Relaxed structures: SiC

In SiC, one Si atom in 24 (site 3 of 3) was replaced by B, Sb or Bi. All runs used one cell of 48 atoms, in which the atoms and the lattice relaxed.

B substituting for Si (site 3 of 3) in SiC (P63mc), 1 in 24, relaxed in PBE (GPAW):
{"group": "P3m1", "cell": {"a": 6.171, "c": 15.164}, "sites": [["B", "1a", 0, 0, 0.4972], ["C", "1a", 0, 0, 0.3842], ["C", "1a", 0, 0, 0.8745], ["C", "1b", "1/3", "2/3", 0.2082], ["C", "1b", "1/3", "2/3", 0.542], ["C", "1c", "2/3", "1/3", 0.0428], ["C", "1c", "2/3", "1/3", 0.7047], ["C", "3d", 0.0008, 0.5004, 0.3748], ["C", "3d", 0.1665, 0.3329, 0.7078], ["C", "3d", 0.1666, 0.3332, 0.0418], ["C", "3d", 0.3139, 0.157, 0.5384], ["C", "3d", 0.3317, 0.1658, 0.2098], ["C", "3d", 0.5003, 0.0007, 0.8741], ["Si", "1a", 0, 0, 0.9998], ["Si", "1b", "1/3", "2/3", 0.333], ["Si", "1b", "1/3", "2/3", 0.6663], ["Si", "1c", "2/3", "1/3", 0.1686], ["Si", "1c", "2/3", "1/3", 0.8308], ["Si", "3d", 0.1665, 0.3329, 0.1671], ["Si", "3d", 0.1665, 0.3329, 0.8325], ["Si", "3d", 0.3287, 0.1644, 0.3356], ["Si", "3d", 0.3299, 0.1649, 0.6631], ["Si", "3d", 0.5002, 0.0004, 0.4995], ["Si", "3d", 0.5003, 0.0006, 0.9998]]}

Sb substituting for Si (site 3 of 3) in SiC (P63mc), 1 in 24, relaxed in PBE (GPAW):
{"group": "P3m1", "cell": {"a": 6.243, "c": 15.298}, "sites": [["C", "1a", 0, 0, 0.3628], ["C", "1a", 0, 0, 0.8746], ["C", "1b", "1/3", "2/3", 0.2076], ["C", "1b", "1/3", "2/3", 0.5418], ["C", "1c", "2/3", "1/3", 0.0399], ["C", "1c", "2/3", "1/3", 0.7121], ["C", "3d", 0.0008, 0.5004, 0.875], ["C", "3d", 0.1667, 0.3335, 0.0412], ["C", "3d", 0.1669, 0.3337, 0.7086], ["C", "3d", 0.3353, 0.1676, 0.2056], ["C", "3d", 0.3578, 0.1789, 0.5462], ["C", "3d", 0.5002, 0.0004, 0.3742], ["Sb", "1a", 0, 0, 0.4994], ["Si", "1a", 0, 0, 0], ["Si", "1b", "1/3", "2/3", 0.3318], ["Si", "1b", "1/3", "2/3", 0.6676], ["Si", "1c", "2/3", "1/3", 0.1635], ["Si", "1c", "2/3", "1/3", 0.8359], ["Si", "3d", 0.0007, 0.5003, 0.9999], ["Si", "3d", 0.0009, 0.5004, 0.4996], ["Si", "3d", 0.1668, 0.3336, 0.834], ["Si", "3d", 0.167, 0.3341, 0.1653], ["Si", "3d", 0.3368, 0.1684, 0.6712], ["Si", "3d", 0.3395, 0.1698, 0.3286]]}
